Relaxed structures: MnAl12

In MnAl12, every Al atom was replaced by Zn, In or Tl. Each began in the structure of MnAl12, and the atoms and the lattice relaxed within its symmetry.

MnAl12 (Im-3), relaxed in r2SCAN (VASP):
{"group": "Im-3", "cell": {"a": 7.406}, "sites": [["Al", "24g", 0, 0.3046, 0.1854], ["Mn", "2a", 0, 0, 0]]}

MnAl12 (Im-3), relaxed in r2SCAN+rVV10 (VASP):
{"group": "Im-3", "cell": {"a": 7.397}, "sites": [["Al", "24g", 0, 0.3049, 0.1852], ["Mn", "2a", 0, 0, 0]]}

MnTl12 (Im-3), spin-polarized, relaxed in r2SCAN+rVV10 (VASP):
{"group": "Im-3", "cell": {"a": 9.018}, "sites": [["Mn", "2a", 0, 0, 0], ["Tl", "24g", 0, 0.3112, 0.1811]]}

MnZn12 (Im-3), held on the lattice of MnAl12, spin-polarized, relaxed in r2SCAN (VASP):
{"group": "Im-3", "cell": {"a": 7.406}, "sites": [["Mn", "2a", 0, 0, 0], ["Zn", "24g", 0, 0.309, 0.1899]]}
